Relaxed structures: B2Te5

In B2Te5, every B atom was replaced by In or Tl. Each began in the structure of B2Te5, and the atoms and the lattice relaxed within its symmetry.

B2Te5 (I4/m), relaxed in SCAN (GPAW):
{"group": "I4/m", "cell": {"a": 7.84, "c": 6.12}, "sites": [["B", "4d", 0, 0.5, 0.25], ["Te", "2a", 0, 0, 0], ["Te", "8h", 0.1471, 0.344, 0.5]]}

B2Te5 (I4/m), relaxed in PBE+D3(BJ) (CP2K):
{"group": "I4/m", "cell": {"a": 7.706, "c": 6.139}, "sites": [["B", "4d", 0, 0.5, 0.25], ["Te", "2a", 0, 0, 0], ["Te", "8h", 0.1441, 0.3301, 0.5]]}

In2Te5 (I4/m), relaxed in SCAN (GPAW):
{"group": "I4/m", "cell": {"a": 8.178, "c": 7.368}, "sites": [["In", "4d", 0, 0.5, 0.25], ["Te", "2a", 0, 0, 0], ["Te", "8h", 0.1812, 0.688, 0.5]]}

In2Te5 (I4/m), relaxed in PBE+D3(BJ) (CP2K):
{"group": "I4/m", "cell": {"a": 8.043, "c": 7.364}, "sites": [["In", "4d", 0, 0.5, 0.25], ["Te", "2a", 0, 0, 0], ["Te", "8h", 0.1789, 0.702, 0.5]]}

Tl2Te5 (I4/m), relaxed in SCAN (GPAW):
{"group": "I4/m", "cell": {"a": 8.176, "c": 7.459}, "sites": [["Te", "2a", 0, 0, 0], ["Te", "8h", 0.1855, 0.6939, 0.5], ["Tl", "4d", 0, 0.5, 0.25]]}

Tl2Te5 (I4/m), relaxed in PBE+D3(BJ) (CP2K):
{"group": "I4/m", "cell": {"a": 8.039, "c": 7.505}, "sites": [["Te", "2a", 0, 0, 0], ["Te", "8h", 0.185, 0.7107, 0.5], ["Tl", "4d", 0, 0.5, 0.25]]}
